Relaxed structures: Sc3InN4

Hydrostatic pressure was applied to Sc3InN4. The atoms and the lattice relaxed at each pressure.

Sc3InN4 (R-3m), at 5 GPa, relaxed in PBEsol (VASP):
{"group": "R-3m", "cell": {"a": 3.183, "c": 30.845}, "sites": [["In", "3a", 0, 0, 0], ["N", "6c", 0, 0, 0.1254], ["N", "6c", 0, 0, 0.3775], ["Sc", "3b", 0, 0, 0.5], ["Sc", "6c", 0, 0, 0.2494]]}

Sc3InN4 (R-3m), at 10 GPa, relaxed in PBEsol (VASP):
{"group": "R-3m", "cell": {"a": 3.161, "c": 30.616}, "sites": [["In", "3a", 0, 0, 0], ["N", "6c", 0, 0, 0.1254], ["N", "6c", 0, 0, 0.3775], ["Sc", "3b", 0, 0, 0.5], ["Sc", "6c", 0, 0, 0.2494]]}

Sc3InN4 (R-3m), at 15 GPa, relaxed in PBEsol (VASP):
{"group": "R-3m", "cell": {"a": 3.141, "c": 30.406}, "sites": [["In", "3a", 0, 0, 0], ["N", "6c", 0, 0, 0.1254], ["N", "6c", 0, 0, 0.3775], ["Sc", "3b", 0, 0, 0.5], ["Sc", "6c", 0, 0, 0.2494]]}

Sc3InN4 (R-3m), at 20 GPa, relaxed in PBEsol (VASP):
{"group": "R-3m", "cell": {"a": 3.123, "c": 30.213}, "sites": [["In", "3a", 0, 0, 0], ["N", "6c", 0, 0, 0.1254], ["N", "6c", 0, 0, 0.3775], ["Sc", "3b", 0, 0, 0.5], ["Sc", "6c", 0, 0, 0.2494]]}
